Relaxed structures: SiGe

One point defect at a time was put into SiGe: Si vacancy (site 6 of 6); Ge vacancy (site 2 of 6); Ge vacancy (site 6 of 6). The perfect cell has 36 atoms. Its lattice was held, and the atoms relaxed.

SiGe (Cm), relaxed in LDA (GPAW):
{"group": "Cm", "cell": {"a": 14.475, "b": 3.886, "c": 9.283, "beta": 105.99}, "sites": [["Ge", "2a", 0.0909, 0.5, 0.743], ["Ge", "2a", 0.1305, 0, 0.1993], ["Ge", "2a", 0.2024, 0, 0.4689], ["Ge", "2a", 0.2586, 0, 0.0738], ["Ge", "2a", 0.4235, 0.5, 0.4102], ["Ge", "2a", 0.4633, 0, 0.8691], ["Si", "2a", 0.0327, 0.5, 0.1334], ["Si", "2a", 0.0765, 0, 0.5906], ["Si", "2a", 0.2448, 0.5, 0.9207], ["Si", "2a", 0.2999, 0.5, 0.5376], ["Si", "2a", 0.3662, 0.5, 0.7967], ["Si", "2a", 0.4109, 0, 0.2568]]}

A neutral Si vacancy (site 6 of 6) in SiGe (Cm), 36-atom cell, relaxed in LDA (GPAW):
35
Lattice="-2.5591 0 8.9237 7.2375 -5.8289 0.0012 7.2375 5.8289 0.0012" pbc="T T T"
Ge 10.77 -1.943 0.686
Ge 3.544 -0.006 0.652
Ge 10.782 1.949 0.653
Si 7.373 -3.881 1.18
Si 7.373 -0.005 1.18
Si 7.374 3.886 1.193
Ge 1.381 0.003 1.777
Ge 8.618 1.94 1.778
Ge 8.582 -1.943 1.891
Si 5.301 -3.867 2.32
Si 5.301 -0.019 2.32
Si 5.291 3.886 2.289
Ge 12.29 -0.014 3.667
Ge 5.052 1.957 3.666
Ge 5.246 -1.943 3.781
Ge 1.742 -0.002 4.183
Ge 8.98 1.945 4.185
Ge 8.638 -1.943 4.388
Si 3.027 -1.943 4.774
Si 10.132 -0.058 4.811
Si 2.894 2.001 4.809
Si -0.405 0.039 5.269
Si 6.833 1.904 5.271
Ge 6.713 -3.702 6.473
Ge 6.713 -0.184 6.473
Ge 6.656 3.886 6.639
Si 3.267 -1.943 7.102
Si 10.517 0.01 7.116
Si 3.28 1.933 7.115
Ge 4.556 -3.865 7.711
Ge 4.556 -0.021 7.711
Ge 4.492 3.886 7.758
Si 1.201 -1.943 8.209
Si 8.41 -0.02 8.186
Si 1.173 1.963 8.184

A neutral Ge vacancy (site 2 of 6) in SiGe (Cm), 36-atom cell, relaxed in LDA (GPAW):
35
Lattice="-2.5591 0 8.9237 7.2375 -5.8289 0.0012 7.2375 5.8289 0.0012" pbc="T T T"
Ge 10.776 -1.911 0.616
Ge 10.776 1.911 0.616
Ge 3.539 0 0.67
Si 7.394 0 1.074
Si 7.363 -3.881 1.196
Si 7.363 3.881 1.196
Ge 8.607 -1.931 1.792
Ge 1.365 0 1.786
Ge 8.607 1.931 1.792
Si 5.291 -3.885 2.298
Si 5.309 0 2.263
Si 5.291 3.885 2.298
Ge 5.109 -1.915 3.707
Ge 12.316 0 3.662
Ge 5.109 1.915 3.707
Ge 8.897 -1.918 4.234
Ge 1.723 0 4.19
Ge 8.897 1.918 4.234
Si 2.949 -1.955 4.802
Si 10.212 0 4.799
Si 2.949 1.955 4.802
Si -0.408 0 5.268
Si 6.795 -1.711 5.455
Si 6.795 1.711 5.455
Ge 6.654 -3.831 6.627
Ge 6.654 3.831 6.627
Si 3.326 -1.883 7.109
Si 10.435 0 7.131
Si 3.326 1.883 7.109
Ge 4.823 0 7.544
Ge 4.467 -3.885 7.756
Ge 4.467 3.885 7.756
Si 8.239 0 8.038
Si 1.209 -1.927 8.216
Si 1.209 1.927 8.216

A neutral Ge vacancy (site 6 of 6) in SiGe (Cm), 36-atom cell, relaxed in LDA (GPAW):
35
Lattice="-2.5591 0 8.9237 7.2375 -5.8289 0.0012 7.2375 5.8289 0.0012" pbc="T T T"
Ge 10.696 -1.943 0.73
Ge 3.538 -0.006 0.656
Ge 10.775 1.949 0.657
Si 7.379 -3.855 1.219
Si 7.379 -0.031 1.219
Si 7.353 3.886 1.205
Ge 1.365 0.004 1.782
Ge 8.603 1.938 1.783
Ge 8.588 -1.943 2.107
Si 5.274 -3.909 2.296
Si 5.274 0.023 2.296
Si 5.271 3.886 2.294
Ge 5.196 -1.943 3.676
Ge 12.221 -0.022 3.697
Ge 4.984 1.965 3.696
Ge 1.734 0.039 4.189
Ge 8.972 1.904 4.19
Si 3.031 -1.943 4.786
Si 10.029 -0.191 4.776
Si 2.791 2.134 4.775
Si 7.229 -1.943 5.051
Si -0.425 -0.01 5.259
Si 6.812 1.953 5.26
Ge 6.726 -3.819 6.544
Ge 6.726 -0.067 6.544
Ge 6.647 3.886 6.643
Si 3.271 -1.943 7.102
Si 10.482 -0.016 7.086
Si 3.244 1.959 7.085
Ge 4.538 -3.864 7.715
Ge 4.538 -0.022 7.715
Ge 4.476 3.886 7.765
Si 1.198 -1.943 8.211
Si 8.418 -0.014 8.239
Si 1.181 1.957 8.238
